Relaxed structures: Ba3La4O9

In Ba3La4O9, every O atom was replaced by S or Se. Each began in the structure of Ba3La4O9, and the atoms and the lattice relaxed within its symmetry.

Ba3La4S9 (R3), relaxed in PBEsol:
{"group": "R3", "cell": {"a": 7.367, "c": 31.708}, "sites": [["Ba", "3a", 0, 0, 0.0051], ["Ba", "3a", 0, 0, 0.4413], ["Ba", "3a", 0, 0, 0.8211], ["La", "3a", 0, 0, 0.1302], ["La", "3a", 0, 0, 0.2523], ["La", "3a", 0, 0, 0.5734], ["La", "3a", 0, 0, 0.6924], ["S", "9b", 0.0041, 0.5944, 0.8528], ["S", "9b", 0.0052, 0.4017, 0.4129], ["S", "9b", 0.0635, 0.714, 0.2995]]}

Ba3La4Se9 (R3), relaxed in PBEsol:
{"group": "R3", "cell": {"a": 7.645, "c": 32.962}, "sites": [["Ba", "3a", 0, 0, 0.0059], ["Ba", "3a", 0, 0, 0.4431], ["Ba", "3a", 0, 0, 0.8193], ["La", "3a", 0, 0, 0.1302], ["La", "3a", 0, 0, 0.2509], ["La", "3a", 0, 0, 0.5744], ["La", "3a", 0, 0, 0.6919], ["Se", "9b", 0.0024, 0.5964, 0.8527], ["Se", "9b", 0.0043, 0.3986, 0.4125], ["Se", "9b", 0.062, 0.716, 0.3]]}
